Relaxed structures: Ca2Zn4AlSn3

In Ca2Zn4AlSn3, every Sn atom was replaced by Si or Ga. Each began in the structure of Ca2Zn4AlSn3, and the atoms and the lattice relaxed within its symmetry.

Ca2Zn4AlSn3 (C222), relaxed in PBEsol (our DFT code) (doubtful: the k-mesh, or the interpolation on it, may be too coarse):
{"group": "C222", "cell": {"a": 6.212, "b": 11.439, "c": 6.079}, "sites": [["Al", "2a", 0, 0, 0], ["Ca", "4k", 0.25, 0.25, 0.7464], ["Sn", "2b", 0, 0.5, 0], ["Sn", "2c", 0, 0.5, 0.5], ["Sn", "2d", 0, 0, 0.5], ["Zn", "8l", 0.2343, 0.1467, 0.2364]]}

Ca2Zn4AlSn3 (C222), relaxed in HSEsol (our DFT code) (doubtful: the k-mesh, or the interpolation on it, may be too coarse):
{"group": "C222", "cell": {"a": 6.219, "b": 11.503, "c": 6.078}, "sites": [["Al", "2a", 0, 0, 0], ["Ca", "4k", 0.25, 0.25, 0.7465], ["Sn", "2b", 0, 0.5, 0], ["Sn", "2c", 0, 0.5, 0.5], ["Sn", "2d", 0, 0, 0.5], ["Zn", "8l", 0.236, 0.1464, 0.2378]]}

Ca2Zn4AlSn3 (C222), relaxed in HSE06 (our DFT code) (doubtful: the k-mesh, or the interpolation on it, may be too coarse):
{"group": "C222", "cell": {"a": 6.295, "b": 11.652, "c": 6.142}, "sites": [["Al", "2a", 0, 0, 0], ["Ca", "4k", 0.25, 0.25, 0.746], ["Sn", "2b", 0, 0.5, 0], ["Sn", "2c", 0, 0.5, 0.5], ["Sn", "2d", 0, 0, 0.5], ["Zn", "8l", 0.2355, 0.1464, 0.2372]]}

Ca2Zn4AlSn3 (C222), relaxed in LDA (CP2K) (doubtful: the k-mesh, or the interpolation on it, may be too coarse):
{"group": "C222", "cell": {"a": 6.13, "b": 11.32, "c": 6.006}, "sites": [["Al", "2a", 0, 0, 0], ["Ca", "4k", 0.25, 0.25, 0.7466], ["Sn", "2b", 0, 0.5, 0], ["Sn", "2c", 0, 0.5, 0.5], ["Sn", "2d", 0, 0, 0.5], ["Zn", "8l", 0.2336, 0.1468, 0.2357]]}

Ca2Zn4AlSi3 (C222), unstable to distortion according to a learned potential, relaxed in SG4 (VASP) (doubtful: the k-mesh, or the interpolation on it, may be too coarse):
{"group": "C222", "cell": {"a": 5.716, "b": 10.979, "c": 5.644}, "sites": [["Al", "2a", 0, 0, 0], ["Ca", "4k", 0.25, 0.25, 0.7524], ["Si", "2b", 0, 0.5, 0], ["Si", "2c", 0, 0.5, 0.5], ["Si", "2d", 0, 0, 0.5], ["Zn", "8l", 0.2487, 0.36, 0.2547]]}

Ca2Zn4AlSi3 (C222), unstable to distortion according to a learned potential, relaxed in r2SCAN (our DFT code) (doubtful: the k-mesh, or the interpolation on it, may be too coarse):
{"group": "C222", "cell": {"a": 5.744, "b": 10.997, "c": 5.697}, "sites": [["Al", "2a", 0, 0, 0], ["Ca", "4k", 0.25, 0.25, 0.7522], ["Si", "2b", 0, 0.5, 0], ["Si", "2c", 0, 0.5, 0.5], ["Si", "2d", 0, 0, 0.5], ["Zn", "8l", 0.2491, 0.3605, 0.2546]]}

Ca2Zn4AlSi3 (C222), unstable to distortion according to a learned potential, relaxed in HSEsol (our DFT code) (doubtful: the k-mesh, or the interpolation on it, may be too coarse):
{"group": "C222", "cell": {"a": 5.728, "b": 11.044, "c": 5.652}, "sites": [["Al", "2a", 0, 0, 0], ["Ca", "4k", 0.25, 0.25, 0.7525], ["Si", "2b", 0, 0.5, 0], ["Si", "2c", 0, 0.5, 0.5], ["Si", "2d", 0, 0, 0.5], ["Zn", "8l", 0.2492, 0.3599, 0.2548]]}

Ca2Zn4AlSi3 (C222), unstable to distortion according to a learned potential, relaxed in HSE06 (our DFT code) (doubtful: the k-mesh, or the interpolation on it, may be too coarse):
{"group": "C222", "cell": {"a": 5.795, "b": 11.167, "c": 5.701}, "sites": [["Al", "2a", 0, 0, 0], ["Ca", "4k", 0.25, 0.25, 0.7529], ["Si", "2b", 0, 0.5, 0], ["Si", "2c", 0, 0.5, 0.5], ["Si", "2d", 0, 0, 0.5], ["Zn", "8l", 0.2495, 0.3601, 0.2549]]}

Ca2Zn4AlGa3 (C222), relaxed in SG4 (VASP) (doubtful: the k-mesh, or the interpolation on it, may be too coarse):
{"group": "C222", "cell": {"a": 5.725, "b": 11.244, "c": 5.753}, "sites": [["Al", "2a", 0, 0, 0], ["Ca", "4k", 0.25, 0.25, 0.7497], ["Ga", "2b", 0, 0.5, 0], ["Ga", "2c", 0, 0.5, 0.5], ["Ga", "2d", 0, 0, 0.5], ["Zn", "8l", 0.2499, 0.1418, 0.2511]]}

Ca2Zn4AlGa3 (C222), relaxed in r2SCAN (our DFT code) (doubtful: the k-mesh, or the interpolation on it, may be too coarse):
{"group": "C222", "cell": {"a": 5.789, "b": 11.076, "c": 5.863}, "sites": [["Al", "2a", 0, 0, 0], ["Ca", "4k", 0.25, 0.25, 0.749], ["Ga", "2b", 0, 0.5, 0], ["Ga", "2c", 0, 0.5, 0.5], ["Ga", "2d", 0, 0, 0.5], ["Zn", "8l", 0.2498, 0.3602, 0.2508]]}

Ca2Zn4AlGa3 (C222), relaxed in HSEsol (our DFT code) (doubtful: the k-mesh, or the interpolation on it, may be too coarse):
{"group": "C222", "cell": {"a": 5.729, "b": 11.347, "c": 5.748}, "sites": [["Al", "2a", 0, 0, 0], ["Ca", "4k", 0.25, 0.25, 0.7498], ["Ga", "2b", 0, 0.5, 0], ["Ga", "2c", 0, 0.5, 0.5], ["Ga", "2d", 0, 0, 0.5], ["Zn", "8l", 0.25, 0.358, 0.2513]]}

Ca2Zn4AlGa3 (C222), relaxed in HSE06 (our DFT code) (doubtful: the k-mesh, or the interpolation on it, may be too coarse):
{"group": "C222", "cell": {"a": 5.798, "b": 11.498, "c": 5.817}, "sites": [["Al", "2a", 0, 0, 0], ["Ca", "4k", 0.25, 0.25, 0.7497], ["Ga", "2b", 0, 0.5, 0], ["Ga", "2c", 0, 0.5, 0.5], ["Ga", "2d", 0, 0, 0.5], ["Zn", "8l", 0.2494, 0.1421, 0.2507]]}

Ca2Zn4AlGa3 (C222), held on the lattice of Ca2Zn4AlSn3, relaxed in PBEsol (our DFT code) (doubtful: the k-mesh, or the interpolation on it, may be too coarse):
{"group": "C222", "cell": {"a": 6.211, "b": 11.439, "c": 6.079}, "sites": [["Al", "2a", 0, 0, 0], ["Ca", "4k", 0.25, 0.25, 0.7492], ["Ga", "2b", 0, 0.5, 0], ["Ga", "2c", 0, 0.5, 0.5], ["Ga", "2d", 0, 0, 0.5], ["Zn", "8l", 0.2498, 0.1385, 0.2505]]}

Ca2Zn4AlGa3 (C222), held on the lattice of Ca2Zn4AlSn3, relaxed in SG4 (VASP) (doubtful: the k-mesh, or the interpolation on it, may be too coarse):
{"group": "C222", "cell": {"a": 6.205, "b": 11.469, "c": 6.077}, "sites": [["Al", "2a", 0, 0, 0], ["Ca", "4k", 0.25, 0.25, 0.7495], ["Ga", "2b", 0, 0.5, 0], ["Ga", "2c", 0, 0.5, 0.5], ["Ga", "2d", 0, 0, 0.5], ["Zn", "8l", 0.25, 0.1385, 0.2507]]}

Ca2Zn4AlGa3 (C222), held on the lattice of Ca2Zn4AlSn3, relaxed in r2SCAN (our DFT code) (doubtful: the k-mesh, or the interpolation on it, may be too coarse):
{"group": "C222", "cell": {"a": 6.253, "b": 11.493, "c": 6.122}, "sites": [["Al", "2a", 0, 0, 0], ["Ca", "4k", 0.25, 0.25, 0.7488], ["Ga", "2b", 0, 0.5, 0], ["Ga", "2c", 0, 0.5, 0.5], ["Ga", "2d", 0, 0, 0.5], ["Zn", "8l", 0.2498, 0.1378, 0.2504]]}

Ca2Zn4AlGa3 (C222), held on the lattice of Ca2Zn4AlSn3, relaxed in HSEsol (our DFT code) (doubtful: the k-mesh, or the interpolation on it, may be too coarse):
{"group": "C222", "cell": {"a": 6.217, "b": 11.503, "c": 6.081}, "sites": [["Al", "2a", 0, 0, 0], ["Ca", "4k", 0.25, 0.25, 0.7494], ["Ga", "2b", 0, 0.5, 0], ["Ga", "2c", 0, 0.5, 0.5], ["Ga", "2d", 0, 0, 0.5], ["Zn", "8l", 0.2498, 0.3614, 0.251]]}

Ca2Zn4AlGa3 (C222), held on the lattice of Ca2Zn4AlSn3, relaxed in HSE06 (our DFT code) (doubtful: the k-mesh, or the interpolation on it, may be too coarse):
{"group": "C222", "cell": {"a": 6.296, "b": 11.649, "c": 6.143}, "sites": [["Al", "2a", 0, 0, 0], ["Ca", "4k", 0.25, 0.25, 0.7495], ["Ga", "2b", 0, 0.5, 0], ["Ga", "2c", 0, 0.5, 0.5], ["Ga", "2d", 0, 0, 0.5], ["Zn", "8l", 0.2493, 0.1387, 0.2502]]}
